Relaxed structures: CaHf3N4

In CaHf3N4, one Ca atom in 6 was replaced by Na, Nb or Cd. All runs used one cell of 48 atoms, in which the atoms and the lattice relaxed.

CaHf3N4 (P63/mmc), relaxed in PBEsol:
{"group": "P6_3/mmc", "cell": {"a": 3.211, "c": 21.56}, "sites": [["Ca", "2d", "1/3", "2/3", 0.75], ["Hf", "2a", 0, 0, 0], ["Hf", "4f", "1/3", "2/3", 0.1216], ["N", "4e", 0, 0, 0.1754], ["N", "4f", "1/3", "2/3", 0.5603]]}

CaHf3N4 (P63/mmc), relaxed in HSE06:
{"group": "P6_3/mmc", "cell": {"a": 3.227, "c": 21.679}, "sites": [["Ca", "2c", "1/3", "2/3", 0.25], ["Hf", "2a", 0, 0, 0], ["Hf", "4f", "1/3", "2/3", 0.6213], ["N", "4e", 0, 0, 0.175], ["N", "4f", "1/3", "2/3", 0.0606]]}

Na substituting for Ca in CaHf3N4 (P63/mmc), 1 in 6, relaxed in r2SCAN:
{"group": "P-62m", "cell": {"a": 5.587, "c": 21.731}, "sites": [["Ca", "2c", "1/3", "2/3", 0], ["Ca", "3g", 0, 0.3341, 0.5], ["Hf", "2e", 0, 0, 0.3725], ["Hf", "4h", "1/3", "2/3", 0.3713], ["Hf", "6i", 0, 0.3297, 0.1278], ["Hf", "6i", 0, 0.6701, 0.2505], ["N", "2e", 0, 0, 0.1893], ["N", "4h", "1/3", "2/3", 0.1904], ["N", "6i", 0, 0.3327, 0.3104], ["N", "6i", 0, 0.6618, 0.0766], ["N", "6i", 0, 0.6673, 0.4251], ["Na", "1a", 0, 0, 0]]}

Na substituting for Ca in CaHf3N4 (P63/mmc), 1 in 6, relaxed in PBEsol:
{"group": "P-62m", "cell": {"a": 5.556, "c": 21.6}, "sites": [["Ca", "2c", "1/3", "2/3", 0], ["Ca", "3g", 0, 0.3338, 0.5], ["Hf", "2e", 0, 0, 0.3723], ["Hf", "4h", "1/3", "2/3", 0.3716], ["Hf", "6i", 0, 0.3302, 0.1279], ["Hf", "6i", 0, 0.6687, 0.2505], ["N", "2e", 0, 0, 0.1897], ["N", "4h", "1/3", "2/3", 0.1903], ["N", "6i", 0, 0.3329, 0.3104], ["N", "6i", 0, 0.6617, 0.0762], ["N", "6i", 0, 0.667, 0.4255], ["Na", "1a", 0, 0, 0]]}

Na substituting for Ca in CaHf3N4 (P63/mmc), 1 in 6, relaxed in HSE06:
{"group": "P-62m", "cell": {"a": 5.585, "c": 21.719}, "sites": [["Ca", "2c", "1/3", "2/3", 0], ["Ca", "3g", 0, 0.3349, 0.5], ["Hf", "2e", 0, 0, 0.3731], ["Hf", "4h", "1/3", "2/3", 0.3706], ["Hf", "6i", 0, 0.3288, 0.1281], ["Hf", "6i", 0, 0.673, 0.2505], ["N", "2e", 0, 0, 0.1885], ["N", "4h", "1/3", "2/3", 0.1904], ["N", "6i", 0, 0.3316, 0.3108], ["N", "6i", 0, 0.6612, 0.0768], ["N", "6i", 0, 0.6678, 0.4251], ["Na", "1a", 0, 0, 0]]}

Nb substituting for Ca in CaHf3N4 (P63/mmc), 1 in 6, relaxed in r2SCAN:
{"group": "P-62m", "cell": {"a": 5.582, "c": 21.508}, "sites": [["Ca", "2c", "1/3", "2/3", 0], ["Ca", "3g", 0, 0.3331, 0.5], ["Hf", "2e", 0, 0, 0.3696], ["Hf", "4h", "1/3", "2/3", 0.3704], ["Hf", "6i", 0, 0.3371, 0.1236], ["Hf", "6i", 0, 0.6647, 0.2481], ["N", "2e", 0, 0, 0.1862], ["N", "4h", "1/3", "2/3", 0.1872], ["N", "6i", 0, 0.3339, 0.3083], ["N", "6i", 0, 0.6663, 0.4244], ["N", "6i", 0, 0.6757, 0.0712], ["Nb", "1a", 0, 0, 0]]}

Nb substituting for Ca in CaHf3N4 (P63/mmc), 1 in 6, relaxed in PBEsol:
{"group": "P-62m", "cell": {"a": 5.548, "c": 21.346}, "sites": [["Ca", "2c", "1/3", "2/3", 0], ["Ca", "3g", 0, 0.3332, 0.5], ["Hf", "2e", 0, 0, 0.3696], ["Hf", "4h", "1/3", "2/3", 0.3703], ["Hf", "6i", 0, 0.3379, 0.1237], ["Hf", "6i", 0, 0.6649, 0.2475], ["N", "2e", 0, 0, 0.1856], ["N", "4h", "1/3", "2/3", 0.1868], ["N", "6i", 0, 0.3338, 0.308], ["N", "6i", 0, 0.6664, 0.4247], ["N", "6i", 0, 0.6785, 0.0694], ["Nb", "1a", 0, 0, 0]]}

Nb substituting for Ca in CaHf3N4 (P63/mmc), 1 in 6, relaxed in HSE06:
{"group": "P-62m", "cell": {"a": 5.578, "c": 21.479}, "sites": [["Ca", "2c", "1/3", "2/3", 0], ["Ca", "3g", 0, 0.3329, 0.5], ["Hf", "2e", 0, 0, 0.369], ["Hf", "4h", "1/3", "2/3", 0.3702], ["Hf", "6i", 0, 0.3373, 0.1231], ["Hf", "6i", 0, 0.664, 0.248], ["N", "2e", 0, 0, 0.186], ["N", "4h", "1/3", "2/3", 0.1868], ["N", "6i", 0, 0.3342, 0.3082], ["N", "6i", 0, 0.6661, 0.4244], ["N", "6i", 0, 0.6753, 0.071], ["Nb", "1a", 0, 0, 0]]}

Cd substituting for Ca in CaHf3N4 (P63/mmc), 1 in 6, relaxed in r2SCAN:
{"group": "P-62m", "cell": {"a": 5.59, "c": 21.705}, "sites": [["Ca", "2c", "1/3", "2/3", 0], ["Ca", "3g", 0, 0.3337, 0.5], ["Cd", "1a", 0, 0, 0], ["Hf", "2e", 0, 0, 0.372], ["Hf", "4h", "1/3", "2/3", 0.3714], ["Hf", "6i", 0, 0.3307, 0.1289], ["Hf", "6i", 0, 0.6687, 0.2499], ["N", "2e", 0, 0, 0.1892], ["N", "4h", "1/3", "2/3", 0.1898], ["N", "6i", 0, 0.3333, 0.3105], ["N", "6i", 0, 0.6652, 0.0757], ["N", "6i", 0, 0.6669, 0.4249]]}

Cd substituting for Ca in CaHf3N4 (P63/mmc), 1 in 6, relaxed in PBEsol:
{"group": "P-62m", "cell": {"a": 5.559, "c": 21.571}, "sites": [["Ca", "2c", "1/3", "2/3", 0], ["Ca", "3g", 0, 0.3335, 0.5], ["Cd", "1a", 0, 0, 0], ["Hf", "2e", 0, 0, 0.3719], ["Hf", "4h", "1/3", "2/3", 0.3716], ["Hf", "6i", 0, 0.3313, 0.1288], ["Hf", "6i", 0, 0.6676, 0.2499], ["N", "2e", 0, 0, 0.1895], ["N", "4h", "1/3", "2/3", 0.1898], ["N", "6i", 0, 0.3334, 0.3104], ["N", "6i", 0, 0.6648, 0.0752], ["N", "6i", 0, 0.6668, 0.4254]]}

Cd substituting for Ca in CaHf3N4 (P63/mmc), 1 in 6, relaxed in HSE06:
{"group": "P-62m", "cell": {"a": 5.588, "c": 21.677}, "sites": [["Ca", "2c", "1/3", "2/3", 0], ["Ca", "3g", 0, 0.3345, 0.5], ["Cd", "1a", 0, 0, 0], ["Hf", "2e", 0, 0, 0.3726], ["Hf", "4h", "1/3", "2/3", 0.3705], ["Hf", "6i", 0, 0.329, 0.1289], ["Hf", "6i", 0, 0.673, 0.2497], ["N", "2e", 0, 0, 0.188], ["N", "4h", "1/3", "2/3", 0.1897], ["N", "6i", 0, 0.3323, 0.3107], ["N", "6i", 0, 0.6651, 0.0754], ["N", "6i", 0, 0.6676, 0.4249]]}
